Relaxed structures: GaInAsSb

In GaInAsSb, every Sb atom was replaced by N or Bi. Each began in the structure of GaInAsSb, and the atoms and the lattice relaxed within its symmetry.

GaInAsN (P3m1), relaxed in LDA (VASP):
{"group": "P3m1", "cell": {"a": 3.565, "c": 6.573}, "sites": [["As", "1c", "2/3", "1/3", 0.6626], ["Ga", "1c", "2/3", "1/3", 0.0409], ["In", "1b", "1/3", "2/3", 0.4382], ["N", "1b", "1/3", "2/3", 0.1104]]}

GaInAsBi (P3m1), relaxed in LDA (VASP):
{"group": "P3m1", "cell": {"a": 4.334, "c": 7.13}, "sites": [["As", "1c", "2/3", "1/3", 0.6371], ["Bi", "1b", "1/3", "2/3", 0.1155], ["Ga", "1c", "2/3", "1/3", 0.9804], ["In", "1b", "1/3", "2/3", 0.519]]}

GaInAsBi (P3m1), held on the lattice of GaInAsSb, relaxed in LDA (VASP):
{"group": "P3m1", "cell": {"a": 4.261, "c": 7.03}, "sites": [["As", "1c", "2/3", "1/3", 0.6371], ["Bi", "1b", "1/3", "2/3", 0.1163], ["Ga", "1c", "2/3", "1/3", 0.9804], ["In", "1b", "1/3", "2/3", 0.5182]]}
